Computed properties of Nb3V3GeSi2 (P-62m)

Nb3V3GeSi2 was built from Zr3Ti3GeSi2 (P-62m) by replacing Ti by Hf, then replacing Zr by Nb, then replacing Hf by V.

The geometry is from r2SCAN (VASP, 500 eV cutoff) under symmetry constraints. Single-point runs followed with optPBE-vdW (VASP). Values from PBEsol (VASP) and the machine-learned potential SevenNet-l3i5 follow a separate relaxation.

Computing times, on virtual CPUs of a shared Intel Xeon server
Method | k-points | One run
r2SCAN (VASP) | 6×6×10 | not given
r2SCAN (GPAW) | 6×6×10 | 2.6 min on 8 CPUs
PBEsol (VASP) | 6×6×10 | not given
optPBE-vdW (VASP) | 6×6×10 | not given
SevenNet-l3i5 | n/a | under 1 s on 1 CPU
PBEsol+DMFT (w2dynamics) | 10×6×6 | not given
One run is the wall time to compute the 9-atom cell from scratch, at fixed geometry with those k-points, plus any analysis of its bands, orbitals and charges, which differs between methods. DMFT's k-points and times are for primitive cells, which can have fewer atoms, and one run covers its bands and all the iterations of its loop.

r2SCAN tends to overstate a metal's moments. optPBE-vdW is a nonlocal van der Waals functional whose exchange was fitted to molecular dimers. The density of states is a broadened average over interpolated bands, and can be 20% or more from the value at the Fermi level itself. The spins were started parallel, and another order may lie lower.

Hexagonal, P-62m (No. 189), with a = 6.756 Å, c = 3.444 Å
Si 2d (1/3, 2/3, 1/2)
V 3g (0, 0.7408, 1/2)
Ge 1a (0, 0, 0)
Nb 3f (0, 0.4125, 0)

Formation energy (eV/atom): r2SCAN gives −0.598, PBEsol gives −0.552, SevenNet-l3i5 gives −0.490
Spin moment per atom (μB): r2SCAN gives 0.42, PBEsol gives 0.29, optPBE-vdW gives 0.33
Volume per atom (Å³): r2SCAN gives 15.13, PBEsol gives 14.71, SevenNet-l3i5 gives 15.01
Bulk modulus (GPa): SevenNet-l3i5 gives 179
Density of states within 0.4 eV of E_F (states/eV per atom): r2SCAN gives 0.38, PBEsol gives 0.80, optPBE-vdW gives 0.77

It has no band gap in r2SCAN, and the states at the Fermi level are mainly V d and Nb d. Dynamical mean-field theory (PBEsol+DMFT in w2dynamics; U = 3 eV and J = 0.48 eV on Nb d; U = 4.9 eV and J = 0.64 eV on V d) describes the paramagnet at 600 K. Such results depend on U and J. The paramagnet is a metal whose quasiparticles are damped, so its mass enhancement is rough. It has a mass enhancement of 1.5 and no large unscreened d moment.

At 0 K, SevenNet-l3i5 finds no imaginary vibration in a supercell of 18 atoms.